Crystal record: W2CuRh (Pmm2)

W2CuRh was built from W2IrRh (Pmm2) by replacing Ir by Cu.

Structure relaxed by r2SCAN in a DFT program. Relaxed separately: PBEsol.

Computing times, on virtual CPUs of a shared AMD EPYC server
Method | k-points | One run
r2SCAN | 14×8×8 | 82 s on 1 CPU
PBEsol | 14×8×8 | 46 s on 1 CPU
r2SCAN+SOC | 14×8×8 | 2.7 min on 6 CPUs
HSE06 | 11×7×7 | 46 s on 4 CPUs
HSE12 | 11×7×7 | 64 s on 4 CPUs
PBEsol+DMFT (w2dynamics) | 18×12×10 | not given
One run is the wall time to compute the 4-atom cell from scratch, at fixed geometry with those k-points, plus any analysis of its bands, orbitals and charges, which differs between methods. DMFT's k-points and times are for primitive cells, which can have fewer atoms, and one run covers its bands and all the iterations of its loop.

The plasma energy is the unscreened one, from the bands' slopes on the Fermi surface, which was sampled on a fine grid of its own, and not on the k-mesh. It is not the plasmon's energy, which is shifted by transitions between bands. Among metals that have been measured, Drude fits to optical data mostly come within 10% of such values for simple and noble metals. They are up to about 40% lower for transition metals and their compounds, and lower still for strongly correlated ones. The mean over directions is a root mean square. Spin-orbit coupling can matter with W: in tests on metals with 5d elements, it lowered the plasma energy by 5% typically and 17% at most. The resistivity is only the part that phonons cause in a perfect, ordered crystal, by the Boltzmann equation with harmonic phonons and no thermal expansion. In tests, half of 74 compounds measured 1.1 to 2 times r2SCAN's value, or 1.2 to 2.1 times PBEsol's, in part from their defects. A quarter measured more, carbides often several times as much, and a few about a third less than was computed. Spin-orbit coupling is left out, and can matter with W: in tests with Ta, W, Re, Ir and Pt, leaving it out put the resistivity 4 to 36% low. The mean over directions is the inverse of the mean conductivity, and is near a polycrystal's value.

The crystal is orthorhombic (Pmm2). Its primitive cell in POSCAR format:
W2CuRh
1.0
2.7046 0 0
0 4.3778 0
0 0 4.8009
Rh W Cu
1 2 1
Direct
0.5 0 0.5176
0 0 0.9996
0 0.5 0.3326
0.5 0.5 0.8325

Method | Formation energy (eV/atom) | Volume per atom (Å³) | Resistivity from phonons at 300 K (mean over directions), in μΩ cm | Drude plasma energy (mean over directions), in eV
r2SCAN | 0.107 | 14.21 | n/a | 5.25
PBEsol | 0.071 | 14.03 | 22.1 | 5.19

It has no band gap in r2SCAN. It has none in HSE06 or HSE12 either. Dynamical mean-field theory (PBEsol+DMFT in w2dynamics; U = 4.5 eV and J = 0.67 eV on Rh d) describes the paramagnet at 600 K. Such results depend on U and J. The paramagnet is a Fermi liquid. It has a mass enhancement of 1.0 and no large unscreened d moment.

At 0 K, PBEsol finds no imaginary vibration in a supercell of 180 atoms, though the hybrid HSE06 in a DFT program finds it unstable against strain. In r2SCAN it is unstable against its elements.